Relaxed structures from a DFT study of H on F's site in CaF2 (Fm-3m)

They can include metastable forms and reference structures, such as a clean host or a free molecule. Learned potentials proposed many of the starting structures, and made any amorphous part.

A periodic cell (Ca39F77H, charge +1, atomic moments summing to 0.5 μB), relaxed in r2SCAN:
117
Lattice="-8.1575 5.4383 8.1575 -8.1575 -8.1575 5.4383 8.1575 5.4383 8.1575" pbc="T T T"
F -1.373 -1.371 1.337
Ca -2.707 0.002 2.722
F 1.362 1.364 3.867
F -4.03 -4.028 4.029
F -4.058 -1.345 4.067
F -1.333 -1.33 4.06
F -4.072 1.358 4.08
F -1.373 1.388 4.103
Ca -5.323 -5.329 5.32
Ca -2.69 -2.689 5.431
Ca -5.435 -0.015 5.434
Ca 0 0.002 5.439
Ca 2.718 2.725 5.425
Ca -2.748 2.725 5.47
F 1.359 1.364 6.72
F -9.301 -6.798 6.8
H -6.796 -6.798 6.797
F -6.793 -4.298 6.794
F -4.063 -4.059 6.768
F -6.794 -1.444 6.796
F -4.074 -1.36 6.792
F -1.348 -1.349 6.789
F -6.793 1.33 6.797
F -4.091 1.368 6.809
F -1.362 1.363 6.8
F -6.825 4.048 6.787
F -4.103 4.096 6.825
F -1.378 4.092 6.814
F 1.354 4.082 6.787
F 4.06 4.074 6.777
Ca -0.002 2.723 8.144
Ca -5.436 -2.722 8.155
Ca -8.146 0 8.157
Ca -2.72 0 8.157
Ca -5.437 2.723 8.159
Ca -2.727 5.437 8.158
Ca -8.268 -5.326 8.272
F -4.104 -4.095 9.488
F -6.825 -4.047 9.528
F -4.089 -1.369 9.506
F -1.363 -1.364 9.515
F -9.511 -1.345 9.516
F -6.791 -1.331 9.515
F -1.349 1.348 9.527
F -9.502 1.374 9.508
F -6.797 1.443 9.521
F -4.076 1.361 9.518
F 1.357 1.358 9.486
F -4.063 4.062 9.545
F -1.362 4.074 9.516
F 1.359 4.083 9.504
F 4.089 4.095 9.499
F -6.796 4.298 9.522
F -9.563 -4.031 9.569
Ca -2.748 -2.725 10.847
Ca 2.727 2.751 10.839
Ca -8.162 -2.682 10.908
Ca -10.846 0.016 10.851
Ca -5.435 0.015 10.88
Ca -0.002 -0.003 10.876
Ca -8.154 2.736 10.882
Ca -2.691 2.689 10.882
Ca -0.003 5.428 10.871
Ca -5.323 5.33 10.993
F -4.076 -1.36 12.233
F -1.378 -1.389 12.219
F -12.217 -1.337 12.219
F -9.521 -1.342 12.246
F -6.795 -1.344 12.241
F -4.062 1.345 12.249
F -9.498 1.385 12.232
F -6.79 1.372 12.239
F 1.386 1.367 12.205
F -1.34 4.053 12.242
F 1.368 4.066 12.231
F -1.367 6.78 12.222
F 1.364 6.781 12.232
F -1.335 1.33 12.252
F -4.03 4.029 12.283
F -6.771 4.071 12.27
F -4.062 6.777 12.25
Ca -5.435 -2.713 13.588
Ca -8.16 0.009 13.601
Ca -2.71 -0.001 13.595
Ca -5.431 2.689 13.633
Ca 0.003 2.702 13.591
Ca -2.688 5.422 13.62
Ca -0.006 8.12 13.564
F -4.087 6.79 14.941
F -1.406 9.469 14.904
F -12.443 -1.358 14.953
F -9.588 -1.36 14.955
F -6.798 -1.359 14.955
F -4.008 -1.358 14.959
F -4.069 1.348 14.972
F -9.52 1.362 14.953
F -6.799 1.354 14.97
F -1.375 1.37 14.982
F -6.803 4.079 14.984
F -4.081 4.081 14.97
F -1.343 4.065 14.961
F -1.355 6.783 14.959
Ca -0.111 10.764 16.202
Ca -10.886 0.002 16.312
Ca -5.434 -0.006 16.324
Ca -8.16 2.715 16.328
Ca -2.745 2.743 16.33
Ca -5.445 5.438 16.314
Ca -2.745 8.134 16.3
F -9.536 1.348 17.66
F -6.803 1.355 17.682
F -4.095 1.364 17.698
F -4.09 4.087 17.683
F -4.082 6.798 17.661
F -6.8 4.075 17.752
Ca -5.44 2.714 19.045
F -6.797 4.072 20.601

A periodic cell (Ca39F77H, charge +2), relaxed in r2SCAN:
117
Lattice="-8.1575 5.4383 8.1575 -8.1575 -8.1575 5.4383 8.1575 5.4383 8.1575" pbc="T T T"
F -1.365 -1.359 1.355
H 1.758 1.553 2.593
Ca -2.72 -0.011 2.714
F 1.382 1.422 3.68
F -4.093 -4.045 4.014
F -4.084 -1.367 4.064
F -1.379 -1.374 4.074
F -4.071 1.341 4.072
F -1.324 1.385 4.084
Ca -5.503 -5.272 5.268
Ca -2.74 -2.742 5.434
Ca -5.457 -0.032 5.419
Ca -2.763 2.683 5.442
Ca 2.742 2.762 5.426
Ca -0.096 -0.071 5.485
F 1.344 1.344 6.606
F -1.325 4.022 6.745
F -9.33 -6.77 6.797
F -4.109 -4.29 6.786
F -6.888 -4.152 6.76
F -4.111 -1.45 6.786
F -6.821 -1.402 6.786
F -1.402 -1.399 6.807
F -6.804 1.333 6.798
F -4.106 1.314 6.797
F -1.391 1.32 6.798
F -4.081 4.047 6.801
F -6.801 4.059 6.828
F 1.374 4.073 6.765
F 4.067 4.075 6.784
Ca -2.615 5.32 8.046
Ca -5.468 -2.739 8.145
Ca -5.452 2.679 8.138
Ca 0.014 2.685 8.11
Ca -8.397 -5.223 8.187
Ca -8.173 -0.008 8.157
Ca -2.757 -0.031 8.16
F 1.349 1.349 9.44
F -6.849 -4.109 9.494
F -4.093 -4.084 9.507
F -6.808 -1.376 9.501
F -4.114 -1.37 9.509
F -1.384 -1.37 9.517
F -9.538 -1.342 9.517
F -1.362 1.33 9.496
F -9.534 1.362 9.523
F -6.814 1.377 9.522
F -4.09 1.391 9.518
F -1.334 4.037 9.479
F -6.8 4.117 9.548
F 1.344 4.081 9.478
F 4.085 4.093 9.492
F -4.017 4.167 9.505
F -9.618 -4.006 9.553
Ca 2.706 2.76 10.808
Ca -8.152 -2.693 10.874
Ca -2.741 -2.702 10.886
Ca -10.88 0.005 10.872
Ca -5.461 -0.001 10.876
Ca -0.027 -0.017 10.852
Ca -8.199 2.685 10.883
Ca -2.669 2.653 10.868
Ca -0.022 5.43 10.86
Ca -5.345 5.049 11.017
F -4.117 6.722 11.997
F 1.315 1.414 12.149
F -9.521 -1.382 12.222
F -6.817 -1.352 12.24
F -4.099 -1.364 12.235
F -1.381 -1.38 12.243
F -4.095 1.325 12.237
F -1.362 1.333 12.234
F -1.375 4.083 12.204
F 1.34 4.083 12.206
F -1.375 6.801 12.245
F 1.342 6.78 12.234
F -9.545 1.341 12.253
F -6.827 1.359 12.251
F -4.018 3.938 12.329
F -6.825 4.06 12.317
F -12.244 -1.362 12.471
Ca -5.451 -2.709 13.592
Ca -8.191 -0.008 13.603
Ca -2.743 -0.004 13.583
Ca -0.044 2.751 13.565
Ca -2.705 5.425 13.609
Ca 0.006 8.132 13.606
Ca -5.461 2.636 13.672
F -6.869 -1.368 14.949
F -1.462 1.43 14.938
F -1.383 4.089 14.95
F -4.099 6.801 14.861
F -1.378 9.493 14.943
F -9.777 -1.382 14.955
F -4.047 -1.364 14.959
F -6.838 1.329 14.988
F -4.111 1.337 14.987
F -9.535 1.352 14.978
F -6.833 4.066 14.988
F -4.119 4.089 14.985
F -1.373 6.789 14.959
F -14.266 -1.315 15.123
Ca -5.462 -0.023 16.334
Ca -2.798 2.769 16.338
Ca -5.458 5.438 16.301
Ca -2.737 8.144 16.299
Ca -0.059 10.799 16.254
Ca -10.812 0.072 16.401
Ca -8.161 2.713 16.351
F -4.093 6.795 17.63
F -6.814 1.35 17.705
F -9.522 1.365 17.709
F -4.123 1.357 17.697
F -6.803 4.073 17.719
F -4.118 4.089 17.767
Ca -5.466 2.703 19.069
F -6.83 4.088 20.497

A periodic cell (Ca39F77H, charge +2), relaxed in r2SCAN:
117
Lattice="-8.1575 5.4383 8.1575 -8.1575 -8.1575 5.4383 8.1575 5.4383 8.1575" pbc="T T T"
F -1.427 -1.428 1.384
Ca -2.724 0.007 2.732
F 1.349 1.34 3.871
F -3.988 -3.918 3.975
F -4.078 -1.322 4.071
F -1.339 -1.326 4.072
F -4.08 1.362 4.079
F -1.369 1.389 4.087
Ca -5.292 -5.062 5.281
Ca -2.646 -2.649 5.44
Ca -5.444 -0.009 5.431
Ca -2.736 2.708 5.444
Ca 2.717 2.727 5.394
Ca -0.013 0.011 5.45
F 1.365 1.367 6.714
F -9.321 -6.821 6.804
F -6.777 -4.222 6.765
F -3.998 -4.117 6.801
F -6.795 -1.42 6.789
F -4.077 -1.382 6.788
F -1.338 -1.332 6.81
F -6.791 1.355 6.809
F -4.104 1.374 6.802
F -1.368 1.369 6.787
F -6.836 4.097 6.802
F -4.098 4.097 6.828
F -1.372 4.087 6.776
F 1.36 4.085 6.761
F 4.052 4.077 6.769
Ca -2.747 0.018 8.138
Ca 0.001 2.745 8.108
Ca -2.693 5.393 8.104
Ca -8.24 -5.345 8.236
Ca -5.433 -2.697 8.176
Ca -8.149 0.003 8.159
Ca -5.449 2.726 8.173
F 1.334 1.381 9.449
F -6.802 -4.06 9.498
F -4.072 -4.062 9.51
F -9.537 -4.043 9.541
F -9.511 -1.35 9.515
F -6.785 -1.332 9.513
F -4.086 -1.344 9.515
F -1.38 -1.324 9.498
F -9.514 1.356 9.514
F -6.804 1.429 9.533
F -4.092 1.388 9.521
F -1.396 1.408 9.479
F -1.363 4.098 9.493
F 1.343 4.108 9.482
F 4.074 4.102 9.482
F -4.07 4.118 9.564
F -6.833 4.252 9.571
Ca -10.84 0.015 10.845
Ca -0.103 0.102 10.779
Ca 2.713 2.793 10.79
Ca -8.145 -2.686 10.882
Ca -2.731 -2.693 10.87
Ca -5.436 0.02 10.891
Ca -8.174 2.699 10.909
Ca -2.716 2.717 10.881
Ca -0.017 5.436 10.867
Ca -5.408 5.238 11.094
F 1.35 1.319 12.139
F -4.05 6.78 12.105
F -9.522 -1.359 12.243
F -1.219 -1.378 12.212
F -6.792 -1.342 12.242
F -4.024 -1.35 12.238
F -1.361 1.363 12.232
F 1.353 4.049 12.217
F -1.357 4.083 12.225
F -1.343 6.814 12.243
F 1.358 6.778 12.233
F -12.252 -1.26 12.272
F -4.065 1.344 12.257
F -9.509 1.362 12.26
F -6.796 1.351 12.26
F -6.811 4.017 12.345
F -4.041 4.005 12.329
F -14.718 -1.568 13.128
Ca -5.439 -2.701 13.571
Ca -8.171 0.01 13.611
Ca -2.687 -0.003 13.601
Ca -0.022 2.73 13.586
Ca -2.692 5.429 13.612
Ca 0.021 8.127 13.594
Ca -5.43 2.659 13.674
H -13.935 -1.746 13.952
F -13.135 -1.553 14.74
F -4.029 -1.36 14.949
F -4.098 6.787 14.889
F -1.439 9.449 14.921
F -6.848 -1.356 14.955
F -9.753 -1.338 14.964
F -6.798 1.349 14.994
F -4.049 1.333 14.979
F -9.484 1.393 14.994
F -1.35 1.365 14.96
F -4.079 4.082 14.99
F -1.348 4.072 14.95
F -1.359 6.781 14.96
F -6.792 4.086 15.052
Ca -5.434 -0.02 16.318
Ca -2.723 2.736 16.32
Ca -5.436 5.445 16.322
Ca -2.772 8.113 16.294
Ca -0.197 10.674 16.292
Ca -10.791 0.095 16.415
Ca -8.133 2.74 16.36
F -4.101 6.79 17.648
F -9.48 1.401 17.72
F -6.77 1.361 17.692
F -4.071 1.354 17.689
F -4.085 4.072 17.701
F -6.802 4.095 17.933
Ca -5.381 2.665 19.023

A periodic cell (Ca20F39H, charge +2), relaxed in r2SCAN:
60
Lattice="-2.7192 5.4383 8.1575 8.1575 5.4383 2.7192 -8.1575 5.4383 -2.7192" pbc="T T T"
F -4.251 4.071 -1.343
F -4.307 6.832 -1.319
H -7.75 5.861 -1.002
Ca -2.799 2.794 -0.078
Ca -0.033 5.443 0.013
Ca -2.778 8.149 0.001
Ca -5.283 5.432 0.206
F -6.786 6.864 1.184
F 1.341 6.974 1.34
F -1.347 9.562 1.277
F -1.388 3.988 1.404
F 1.354 4.027 1.397
F -4.026 4.065 1.408
F -1.366 6.784 1.41
F -4.084 9.523 1.361
F -0.351 1.249 1.473
F -4.034 6.819 1.451
F 1.157 10.435 1.521
Ca 2.752 5.477 2.717
Ca -5.422 8.189 2.733
Ca -2.709 5.456 2.804
Ca -0.062 8.133 2.781
Ca -2.771 10.803 2.769
Ca -0.03 2.962 2.923
F 1.378 9.502 4.023
F -1.401 12.274 3.972
F -4.082 6.808 4.135
F 1.401 6.816 4.079
F 4.287 6.792 4.053
F -9.536 9.429 4.137
F -6.808 9.52 4.104
F -4.105 9.513 4.117
F -1.388 9.515 4.066
F -4.122 12.182 4.072
F -1.394 4.157 4.219
F 1.386 4.176 4.157
F -1.349 6.829 4.185
Ca 2.747 8.144 5.434
Ca -0.026 10.884 5.351
Ca -2.778 13.513 5.402
Ca 0.024 5.494 5.522
Ca -2.757 8.188 5.487
Ca -5.514 10.89 5.459
F 1.338 9.545 6.716
F -1.391 12.189 6.742
F 1.344 12.227 6.676
F -4.174 6.803 6.844
F 1.351 6.849 6.825
F -4.15 9.541 6.817
F -1.384 9.536 6.789
F 4.067 9.501 6.776
F -4.166 12.211 6.827
F -1.395 6.791 6.968
Ca 0.043 13.513 8.043
Ca 0.037 8.276 8.085
Ca 2.663 10.875 8.075
F 3.957 9.417 9.379
F 1.334 9.554 9.491
F 1.329 12.244 9.451
Ca 5.272 10.723 10.505

A periodic cell (Ca39F77H, charge +2), relaxed in r2SCAN:
117
Lattice="-8.1575 5.4383 8.1575 -8.1575 -8.1575 5.4383 8.1575 5.4383 8.1575" pbc="T T T"
F -1.333 -1.302 1.26
H 0.394 0.368 1.724
Ca -2.741 -0.055 2.763
F 1.411 1.416 3.898
F -4.054 -4.052 4.038
F -1.358 1.405 4.011
F -4.062 -1.379 4.065
F -1.336 -1.329 4.057
F -4.068 1.338 4.053
Ca -5.352 -5.357 5.341
Ca -2.7 -2.713 5.442
Ca -5.433 -0.046 5.407
Ca 0.02 0.021 5.417
Ca -2.711 2.724 5.429
Ca 2.742 2.751 5.45
F -4.04 1.33 6.745
F 1.373 1.376 6.727
F -6.78 -4.271 6.809
F -4.067 -4.067 6.766
F -6.802 -1.439 6.784
F -4.065 -1.366 6.782
F -1.332 -1.351 6.777
F -6.765 1.297 6.772
F -1.337 1.367 6.754
F -6.785 3.981 6.835
F -4.07 4.078 6.787
F -1.365 4.104 6.81
F 1.367 4.107 6.799
F 4.075 4.102 6.79
F -8.535 -6.979 6.952
Ca -5.423 -2.701 8.14
Ca -8.15 0.01 8.147
Ca -2.689 -0.01 8.132
Ca -5.333 2.63 8.056
Ca 0.002 2.737 8.127
Ca -8.172 -5.221 8.354
F -4.092 -4.079 9.478
F -1.357 -1.362 9.531
F -9.515 -1.32 9.507
F -6.795 -1.256 9.506
F -4.094 -1.344 9.485
F -4.052 1.349 9.477
F -9.501 1.396 9.519
F -1.344 1.36 9.495
F 1.356 1.358 9.483
F -6.791 1.619 9.499
F -4.203 4.059 9.532
F -1.405 4.085 9.501
F 1.36 4.084 9.495
F 4.096 4.088 9.509
F -9.545 -3.98 9.579
F -6.777 -3.965 9.574
F -6.994 4.967 9.696
Ca -2.785 -2.711 10.805
Ca -2.7 2.714 10.846
Ca 2.717 2.727 10.836
Ca -8.159 -2.636 10.929
Ca -10.866 0.013 10.857
Ca 0.002 0.016 10.852
Ca -5.453 0.051 10.852
Ca -8.207 2.717 10.927
Ca 0.007 5.418 10.851
Ca -5.227 5.417 11.076
F -12.239 -1.352 12.227
F -6.793 -1.319 12.243
F -4.11 -1.319 12.198
F 1.37 1.343 12.211
F -9.515 1.378 12.238
F -6.82 1.382 12.229
F -4.11 1.405 12.195
F -1.359 1.354 12.212
F 1.365 4.045 12.221
F -6.755 4.087 12.207
F -1.328 4.053 12.233
F -1.345 6.767 12.21
F 1.38 6.764 12.204
F -1.441 -1.354 12.27
F -9.536 -1.33 12.255
F -3.992 4.045 12.299
F -4.001 6.822 12.3
Ca -2.799 0.099 13.493
Ca 0.011 8.075 13.52
Ca -10.902 -2.708 13.593
Ca -5.418 -2.702 13.584
Ca -8.153 0.007 13.614
Ca -5.456 2.721 13.618
Ca 0.007 2.679 13.58
Ca -2.661 5.417 13.635
F -1.446 9.414 14.793
F -6.738 -1.357 14.947
F -3.831 -1.355 14.927
F -9.51 1.365 14.946
F -4.088 1.367 14.93
F -6.802 4.093 14.95
F -9.559 -1.363 14.95
F -12.424 -1.345 14.974
F -1.382 1.228 14.971
F -6.788 1.358 14.973
F -1.333 4.015 14.96
F -4.076 4.084 14.967
F -4.072 6.797 14.954
F -1.332 6.769 14.962
Ca -10.867 0.015 16.302
Ca -5.413 -0.01 16.311
Ca -8.147 2.715 16.317
Ca -2.742 2.738 16.317
Ca -5.439 5.439 16.305
Ca -2.745 8.131 16.298
F -9.515 1.355 17.635
F -6.787 1.344 17.695
F -4.076 1.351 17.664
F -6.795 4.072 17.722
F -4.082 4.075 17.678
F -4.08 6.795 17.658
Ca -5.416 2.714 19.022
F -6.812 4.052 20.524
Ca -8.298 2.569 21.365

A periodic cell (Ca20F39H, charge -1, atomic moments summing to 0.3 μB), relaxed in r2SCAN:
60
Lattice="-2.7192 5.4383 8.1575 8.1575 5.4383 2.7192 -8.1575 5.4383 -2.7192" pbc="T T T"
Ca -8.099 5.492 -2.618
Ca -2.746 2.782 -0.071
Ca -5.563 5.496 -0.088
Ca -2.709 8.163 -0.047
F -4.079 4.109 1.309
F -1.336 4.101 1.306
F 1.383 4.084 1.311
F -4.045 6.815 1.308
F -1.326 6.811 1.308
F 1.384 6.763 1.313
F 1.439 9.371 1.251
F -4.051 9.546 1.321
F -1.385 9.495 1.298
F -6.704 6.886 1.465
H 0.374 11.262 2.312
Ca 0.053 2.594 2.638
Ca -2.691 5.446 2.654
Ca 2.724 5.443 2.683
Ca -5.374 8.204 2.697
Ca 0.024 8.212 2.662
Ca -2.647 10.915 2.671
F -1.335 4.084 4.018
F 1.379 4.099 4.033
F -4.039 6.82 4.036
F -1.343 6.815 4.017
F 1.357 6.817 4.026
F 4.049 6.812 4.038
F 6.657 6.888 3.965
F -9.486 9.539 4.03
F -6.763 9.535 4.024
F -4.033 9.558 4.045
F -4.054 12.265 4.043
F -1.351 9.514 4.051
F 1.402 9.492 4.072
F -1.382 12.282 4.085
Ca 0.037 10.906 5.342
Ca 0.009 5.445 5.379
Ca -2.692 8.166 5.41
Ca 2.752 8.168 5.398
Ca -5.42 10.903 5.39
Ca -2.697 13.64 5.418
F -1.331 6.818 6.723
F 1.385 6.814 6.737
F -4.057 9.543 6.743
F -1.323 9.547 6.739
F -6.787 9.561 6.73
F -6.75 12.266 6.736
F -4.055 6.823 6.754
F 1.395 9.545 6.753
F 4.107 9.544 6.76
F -4.048 12.249 6.756
F -1.327 12.248 6.753
F 1.411 12.241 6.789
Ca 0.016 8.17 8.109
Ca -2.688 10.878 8.118
Ca 2.762 10.894 8.131
Ca 0.047 13.583 8.085
F 1.385 9.544 9.473
F 4.106 9.54 9.497
F 1.379 12.25 9.483

A periodic cell (Ca20F39H, charge -1, atomic moments summing to 0.4 μB), relaxed in r2SCAN:
60
Lattice="-2.7192 5.4383 8.1575 8.1575 5.4383 2.7192 -8.1575 5.4383 -2.7192" pbc="T T T"
F -4.105 4.065 -1.345
H -6.806 6.761 -1.348
F -4.108 6.772 -1.343
Ca -2.77 2.672 -0.002
Ca -5.481 5.426 0.023
Ca -2.771 8.169 0.001
Ca 0.003 10.864 0.042
Ca -0.022 5.417 0.134
F -1.458 3.983 1.305
F 1.41 3.967 1.3
F -1.457 6.856 1.304
F 1.414 6.858 1.298
F -4.101 4.069 1.376
F 4.056 4.069 1.359
F -6.824 6.777 1.369
F -4.1 6.772 1.38
F 4.058 6.771 1.355
F -4.093 9.506 1.372
F -1.37 9.503 1.373
F 1.344 9.503 1.382
Ca -0.016 2.799 2.735
Ca -2.624 5.42 2.74
Ca 2.587 5.417 2.729
Ca -0.02 8.036 2.735
Ca -5.424 8.112 2.748
Ca -2.721 10.857 2.723
F -4.093 6.774 4.111
F 4.07 6.772 4.09
F 6.793 6.777 4.095
F -9.532 9.509 4.099
F -6.798 9.504 4.092
F -4.09 9.504 4.096
F -1.38 9.5 4.088
F 1.334 9.499 4.095
F -4.09 12.213 4.095
F -1.382 12.213 4.09
F -1.451 3.982 4.173
F 1.42 3.983 4.165
F -1.448 6.855 4.178
F 1.422 6.856 4.163
Ca -0.007 5.415 5.337
Ca -0.03 10.858 5.437
Ca -2.755 8.171 5.488
Ca 2.736 8.169 5.468
Ca -5.457 10.858 5.452
Ca -2.755 13.547 5.49
F -4.096 6.772 6.821
F -1.373 6.773 6.817
F 1.36 6.772 6.807
F -4.115 9.505 6.819
F -1.382 9.508 6.812
F 1.343 9.503 6.805
F 4.065 9.507 6.83
F -4.118 12.208 6.82
F -1.382 12.21 6.811
F 1.345 12.212 6.802
Ca -0.003 8.104 8.145
Ca -0.002 13.605 8.138
Ca 2.701 10.856 8.172
F 4.06 9.505 9.541

A periodic cell (Ca20F39H, charge +2), relaxed in HSE06:
60
Lattice="-2.7192 5.4383 8.1575 8.1575 5.4383 2.7192 -8.1575 5.4383 -2.7192" pbc="T T T"
F -4.093 4.086 -1.347
F -4.338 6.834 -1.328
Ca -2.725 2.766 -0.062
Ca -0.005 5.435 0.016
Ca -2.799 8.081 0.039
Ca -5.391 5.337 0.088
H 0.474 1.709 0.289
F -0.264 1.548 1.112
F -6.803 6.817 1.167
F 1.367 6.791 1.348
F -4.057 4.028 1.365
F -1.37 4.04 1.396
F 1.409 3.967 1.388
F 4.148 4.155 1.387
F -4.086 6.732 1.403
F -4.113 9.468 1.382
F -1.445 9.54 1.379
F 1.332 9.607 1.359
F -1.351 6.801 1.461
Ca 2.794 5.466 2.72
Ca -5.436 8.13 2.728
Ca -2.714 5.438 2.768
Ca 0.011 8.135 2.781
Ca -2.821 10.753 2.815
Ca -0.004 2.922 2.889
F -1.407 12.254 3.894
F -9.503 9.528 4.026
F -1.362 4.139 4.146
F 1.406 4.131 4.128
F -4.046 6.812 4.109
F 1.473 6.799 4.072
F 4.362 6.757 4.064
F -6.801 9.515 4.104
F -4.132 9.486 4.138
F -1.383 9.506 4.089
F 1.354 9.499 4.088
F -4.155 12.187 4.091
F -1.298 6.826 4.342
Ca 2.762 8.156 5.434
Ca -0.011 10.9 5.371
Ca -2.76 13.52 5.376
Ca 0.103 5.415 5.45
Ca -2.758 8.202 5.463
Ca -5.509 10.877 5.466
F 1.436 9.596 6.736
F -1.403 12.236 6.735
F 1.335 12.247 6.721
F 1.268 6.852 6.802
F -4.069 9.491 6.822
F -1.319 9.525 6.783
F 4.107 9.502 6.781
F -4.048 6.689 6.859
F -4.179 12.16 6.855
F -1.52 6.963 7.57
Ca -2.858 15.907 8.028
Ca 0.195 8.391 8.121
Ca 2.745 10.909 8.117
Ca 0.002 13.576 8.132
F 4.002 9.335 9.433
F 1.378 12.275 9.476

A periodic cell (Ca20F39H, charge +1, net moment 1 μB), relaxed in HSE06:
60
Lattice="-2.7192 5.4383 8.1575 8.1575 5.4383 2.7192 -8.1575 5.4383 -2.7192" pbc="T T T"
H -6.797 6.797 -1.358
F -4.317 6.798 -1.361
F -4.051 4.054 -1.337
Ca -2.662 2.696 -0.01
Ca -0.014 5.438 0
Ca -2.776 8.134 0.004
Ca -5.332 5.318 0.097
F -6.801 6.804 1.119
F -4.097 9.507 1.346
F -1.388 9.493 1.331
F 1.359 3.909 1.356
F -4.019 4.031 1.388
F -1.362 4.105 1.384
F -4.079 6.767 1.379
F -1.358 6.806 1.392
F 1.36 6.8 1.356
F 1.36 9.691 1.356
Ca 2.732 5.437 2.713
Ca -5.437 8.18 2.699
Ca 0.004 8.164 2.729
Ca -2.703 10.86 2.717
Ca -0.101 2.845 2.822
Ca -2.712 5.468 2.761
F -1.391 4.132 4.135
F 1.333 4.11 4.104
F -4.079 6.826 4.075
F 1.395 6.798 4.073
F 4.175 6.773 4.053
F 7.038 6.801 4.07
F -9.546 9.499 4.072
F -6.809 9.532 4.093
F -4.078 9.521 4.075
F -1.349 9.532 4.058
F 1.388 9.499 4.078
F -4.079 12.214 4.075
F -1.383 12.272 4.075
F -1.337 6.829 4.171
Ca 2.764 8.134 5.429
Ca -5.456 10.86 5.433
Ca -0.007 10.905 5.378
Ca -2.765 13.572 5.441
Ca 0.006 5.468 5.492
Ca -2.721 8.18 5.452
F 1.39 9.57 6.735
F 1.337 12.266 6.699
F -4.08 6.767 6.771
F 1.381 6.834 6.794
F -4.061 9.508 6.805
F -1.335 9.548 6.767
F 4.078 9.521 6.795
F -4.174 12.211 6.817
F -1.395 12.236 6.796
F -1.358 6.803 7.033
Ca 0.099 8.283 8.048
Ca 2.712 10.906 8.108
Ca -0.004 13.602 8.14
F 1.362 9.542 9.485
F 4.018 9.469 9.483
F 1.357 12.243 9.479
Ca 5.331 10.757 10.773

A periodic cell (Ca20F39H), relaxed in HSE06:
60
Lattice="-2.7192 5.4383 8.1575 8.1575 5.4383 2.7192 -8.1575 5.4383 -2.7192" pbc="T T T"
H -6.8 6.799 -1.366
F -4.093 6.796 -1.364
Ca -2.716 2.721 -0.004
Ca -5.439 5.442 -0.001
Ca -2.725 8.161 -0.003
F -6.799 6.803 1.342
F -4.076 4.08 1.358
F -1.361 4.085 1.355
F 1.359 4.069 1.356
F -4.077 6.799 1.361
F -1.359 6.8 1.357
F 1.36 6.802 1.357
F -4.08 9.521 1.358
F -1.363 9.519 1.353
F 1.36 9.534 1.356
Ca -0.002 2.723 2.716
Ca -2.717 5.441 2.719
Ca 2.719 5.439 2.717
Ca -5.438 8.163 2.713
Ca -0.002 8.164 2.714
Ca -2.716 10.879 2.715
F -1.361 4.085 4.078
F 1.358 4.083 4.077
F -4.08 6.802 4.073
F -1.357 6.803 4.082
F 1.361 6.802 4.074
F 4.085 6.8 4.074
F 6.815 6.798 4.073
F -9.517 9.52 4.076
F -6.798 9.521 4.075
F -4.079 9.52 4.075
F -1.36 9.521 4.075
F 1.359 9.517 4.076
F -4.079 12.238 4.077
F -1.362 12.24 4.078
Ca 0 5.44 5.437
Ca -2.719 8.16 5.438
Ca 2.722 8.161 5.435
Ca -5.441 10.878 5.434
Ca -0.001 10.88 5.433
Ca -2.72 13.6 5.437
F -4.08 6.8 6.793
F -1.358 6.801 6.813
F 1.36 6.802 6.792
F -6.798 9.518 6.795
F -4.078 9.521 6.794
F -1.357 9.52 6.795
F 1.361 9.523 6.791
F 4.079 9.52 6.795
F -4.085 12.237 6.796
F -1.362 12.239 6.795
F 1.359 12.241 6.787
Ca -2.722 5.437 8.151
Ca 0.003 8.162 8.157
Ca -2.718 10.878 8.154
Ca 2.719 10.88 8.153
Ca -0.001 13.599 8.151
F 1.359 9.523 9.515
F 4.075 9.516 9.512
F 1.357 12.238 9.512

A periodic cell (Ca20F39H, charge -1, net moment 1 μB), relaxed in HSE06:
60
Lattice="-2.7192 5.4383 8.1575 8.1575 5.4383 2.7192 -8.1575 5.4383 -2.7192" pbc="T T T"
H -6.745 6.861 -1.424
Ca -2.754 2.755 -0.018
Ca 0.012 5.434 0.01
Ca -5.573 5.461 -0.026
Ca -2.743 8.14 -0.012
Ca 0.012 10.899 0.129
F -1.356 4.09 1.347
F 1.427 9.42 1.281
F -1.426 9.455 1.304
F -4.08 4.089 1.354
F 1.364 4.073 1.358
F 4.075 4.087 1.358
F -4.066 6.802 1.352
F -1.348 6.796 1.352
F 1.363 6.777 1.361
F 4.072 6.797 1.36
F -6.722 6.875 1.45
F -4.081 9.53 1.362
Ca 0.016 2.599 2.697
Ca -2.706 5.437 2.697
Ca 2.701 5.435 2.73
Ca -5.404 8.187 2.728
Ca 0.003 8.241 2.71
Ca -2.625 10.887 2.717
F 6.695 6.877 4.006
F -1.364 4.083 4.065
F 1.356 4.088 4.077
F -4.069 6.799 4.076
F -1.363 6.797 4.069
F 1.345 6.796 4.074
F 4.055 6.797 4.08
F -9.513 9.524 4.066
F -6.791 9.522 4.067
F -4.073 9.53 4.089
F -1.41 9.462 4.132
F 1.415 9.455 4.135
F -4.081 12.24 4.087
F -1.421 12.298 4.145
Ca 0.01 10.883 5.343
Ca -0.014 5.435 5.417
Ca 2.739 8.142 5.444
Ca -5.441 10.883 5.434
Ca -2.725 8.139 5.461
Ca -2.725 13.627 5.462
F -4.09 6.805 6.79
F -1.358 6.798 6.793
F 1.361 6.796 6.785
F -6.797 9.53 6.774
F -4.08 9.528 6.794
F -1.354 9.526 6.796
F 1.374 9.526 6.798
F 4.083 9.525 6.797
F -6.804 12.241 6.777
F -4.081 12.236 6.8
F -1.355 12.232 6.802
F 1.378 12.232 6.808
Ca -0.001 8.171 8.14
Ca 0.015 13.573 8.126
Ca 2.726 10.88 8.163
F 4.068 9.523 9.517
